Crystal record: Mg3CdSSeTe2 (Cm)

This crystal was modelled from Cd4SSeTe2 (I-42m) by replacing 75% of the Cd by Zn in an ordered pattern, then replacing Zn by Mg.

Method
We optimised the atoms and lattice with plane-wave r2SCAN in our DFT code, keeping the symmetry. For comparison we relaxed it with the hybrid HSE06 (our DFT code), PBEsol (our DFT code) and the hybrid r2SCAN0+SOC (our DFT code).

Computing times, on virtual CPUs of a shared AMD EPYC server
Method | k-points | One run
r2SCAN (our DFT code) | 5×5×6 | 2 min on 1 CPU
PBEsol (our DFT code) | 5×5×6 | 74 s on 1 CPU
mBJ (VASP) | 5×5×6 | not given
HSE06 (our DFT code) | 2×2×3 | 67 s on 1 CPU
r2SCAN0+SOC (our DFT code) | 2×2×3 | 3.5 min on 6 CPUs
One run is the wall time to compute the 8-atom cell from scratch, at fixed geometry with those k-points, plus any analysis of its bands, orbitals and charges, which differs between methods. Semilocal runs correct the energies, forces and stresses of HSE06 (our DFT code) and r2SCAN0+SOC (our DFT code) for a coarse k-mesh, and a single run's time leaves them out.

The formation energy's elemental references include the S8 molecule. r2SCAN0 is a global hybrid on r2SCAN. r2SCAN0 typically makes a semiconductor's gap 0.7 eV too wide. The HSE06 k-mesh is coarse, which can put its gap about 0.1 eV off.

Properties
Property | Method and value
Band gap (eV) | r2SCAN gives 2.05, HSE06 gives 2.38, PBEsol gives 1.49, r2SCAN0+SOC gives 3.17
Formation energy (eV/atom) | r2SCAN gives −1.122, HSE06 gives −1.090, PBEsol gives −0.898
Volume per atom (Å³) | r2SCAN gives 29.30, HSE06 gives 29.33, PBEsol gives 28.87, r2SCAN0+SOC gives 28.99
Mean static permittivity | PBEsol gives 8.5
Bulk modulus (GPa) | PBEsol gives 44
Harmonic-mean electron mass (m_e) | r2SCAN gives 0.227, HSE06 gives 0.216, PBEsol gives 0.183

In r2SCAN the valence edge is mainly Te p.

Stability
At 0 K, r2SCAN finds no imaginary vibration at the zone centre.

Structure
The crystal is monoclinic (Cm). Its primitive cell in extended XYZ format, in Å:
8
Lattice="-3.0873 3.0894 6.1327 3.0894 -3.0873 6.1327 3.0931 3.0931 -6.1317" pbc="T T T"
S 3.065 3.065 -0.035
Se 0.025 0.025 -0.04
Mg 4.584 1.601 -1.355
Mg 1.596 1.596 1.32
Mg 1.601 4.584 -1.355
Cd 1.506 1.506 7.56
Te 3.048 0.048 3.088
Te 0.048 3.048 3.088

Mg has 1 S at 2.48 to 2.49, 1 Se at 2.61 and 2 Te at 2.76 to 2.77 Å; Cd has 1 S at 2.62, 1 Se at 2.71 and 2 Te at 2.79 Å.